Computed properties of Sc4Se3N (Pm-3m)

Sc4Se3N was modelled from ScSe (Fm-3m) by replacing 25% of the Se by N in an ordered pattern.

Method
Structure relaxed by PBEsol in the program Quantum ESPRESSO. Relaxed separately: the machine-learned potential PET-OMAD-S and PBE (VASP).

Computing times, on virtual CPUs of a shared server
Method | k-points | One run
PBEsol (Quantum ESPRESSO) | 7×7×7 | 2.7 min on 1 CPU
PBE (VASP) | 7×7×7 | not given
r2SCAN (VASP) | 7×7×7 | not given
PET-OMAD-S | n/a | under 1 s on 1 CPU
One run is the wall time to compute the 8-atom cell from scratch, at fixed geometry with those k-points, plus any analysis of its bands, orbitals and charges, which differs between methods.

A machine-learned potential finds that this structure, once disturbed, distorts and gains at least 146 meV per atom. The density of states is a broadened average over interpolated bands, and can be 20% or more from the value at the Fermi level itself. PBEsol: This metal's shear constants change too much with the k-mesh or smearing to give.

Properties
Property | Method and value
Formation energy (eV/atom) | PBEsol gives −1.451, PET-OMAD-S gives −1.474, PBE gives −1.341
Volume per atom (Å³) | PBEsol gives 17.62, PET-OMAD-S gives 17.62, PBE gives 18.45
Bulk modulus (GPa) | PBEsol gives 107, PET-OMAD-S gives 103, PBE gives 97
Density of states within 0.4 eV of E_F (states/eV per atom) | PBEsol gives 0.44, PBE gives 0.48

It has no band gap in PBEsol, and the states at the Fermi level are mainly Sc d.

Stability
At 0 K, PBEsol finds it unstable, with imaginary vibration at the zone centre (down to 215i cm⁻¹).

Structure
The crystal is cubic (Pm-3m). Its primitive cell in POSCAR format:
Sc4Se3N
1.0
-5.2044 0 0
0 0 5.2044
0 5.2044 0
Sc N Se
4 1 3
Direct
0 0 0
0 0.5 0.5
0.5 0 0.5
0.5 0.5 0
0.5 0.5 0.5
0.5 0 0
0 0.5 0
0 0 0.5